Crystal record: AgCoP (F-43m)

AgCoP was derived from RhCoP (F-43m) by replacing Rh by Ag.

How was it computed?
The geometry is from r2SCAN (our DFT code, 500 eV cutoff) under symmetry constraints. Values from the hybrid HSE06 (our DFT code) and PBEsol (our DFT code) follow a separate relaxation.

Computing times, on virtual CPUs of a shared AMD EPYC server
Method | k-points | One run
r2SCAN (our DFT code) | 13×13×13 | 43 s on 1 CPU
r2SCAN (GPAW) | 13×13×13 | not given
PBEsol (our DFT code) | 13×13×13 | 36 s on 1 CPU
SCAN+rVV10 (VASP) | 13×13×13 | not given
r2SCAN+rVV10 (our DFT code) | 13×13×13 | 31 s on 1 CPU
HSE12s (our DFT code) | 11×11×11 | 38 s on 8 CPUs
HSE06 (our DFT code) | 11×11×11 | 39 s on 8 CPUs
RPA@PBEsol (VASP) | n/a | not given
PBEsol+DMFT (w2dynamics) | 18×18×18 | not given
One run is the wall time to compute the 3-atom cell from scratch, at fixed geometry with those k-points, plus any analysis of its bands, orbitals and charges, which differs between methods. The RPA's time for a cell covers about twenty starts of its program, on the primitive cell and several k-meshes, which count as one run. DMFT's k-points and times are for primitive cells, which can have fewer atoms, and one run covers its bands and all the iterations of its loop.

r2SCAN tends to overstate a metal's moments. The formation energy's elemental references include orthorhombic P. HSE06 tends to make a metal's bands too wide and its moments too large, so a GGA is often nearer to measurement. Bulk AgCoP was computed with parallel spins. At its relaxed geometry under PBEsol, one antiparallel start ends within 15 meV per magnetic atom, so the true order is left open. That test may not hold for r2SCAN, which finds much larger moments.

Where are the atoms?
data_AgCoP
_symmetry_space_group_name_H-M 'F-43m'
_symmetry_Int_Tables_number 216
_cell_length_a 5.68
_cell_length_b 5.68
_cell_length_c 5.68
_cell_angle_alpha 90
_cell_angle_beta 90
_cell_angle_gamma 90
loop_
_atom_site_label
_atom_site_fract_x
_atom_site_fract_y
_atom_site_fract_z
P1 0.25 0.25 0.25
Co1 0 0 0
Ag1 0 0 0.5

What does the calculation predict?
Formation energy (eV/atom): r2SCAN gives 0.190, HSE06 gives 0.059, PBEsol gives 0.117
Spin moment per atom (μB): r2SCAN gives 0.56, HSE06 gives 0.69, PBEsol gives 0.06
Volume per atom (Å³): r2SCAN gives 15.27, HSE06 gives 16.20, PBEsol gives 14.15
Bulk modulus (GPa): PBEsol gives 151

It has no band gap in r2SCAN. It has none in HSE12s or HSE06 either. Dynamical mean-field theory (PBEsol+DMFT in w2dynamics; U = 7.3 eV and J = 0.88 eV on Co d; a static U of 2 eV on P p) describes the paramagnet at 600 K. Such results depend on U and J, and some true Mott insulators stay metals. The paramagnet is a Fermi liquid. It has a mass enhancement of 1.9 and no large unscreened d moment.

What is known of its stability?
At 0 K, r2SCAN finds no imaginary vibration at the zone centre, though the machine-learned potential MACE-MPA-0 finds almost no stiffness against one strain. In r2SCAN it is unstable against its elements. The RPA's numerical error is about 5 meV per atom in a crystal with a clear gap and 15 in one without (40 in a magnetic metal), or at times three times that, so it doesn't resolve smaller differences. Its formation energies count from magnetic elements whose own energies can be 0.1 to 0.2 eV per atom off. In RPA@PBEsol (VASP), at the r2SCAN geometry and so with some strain energy, this crystal's formation energy from the elements is 0.258 eV/atom.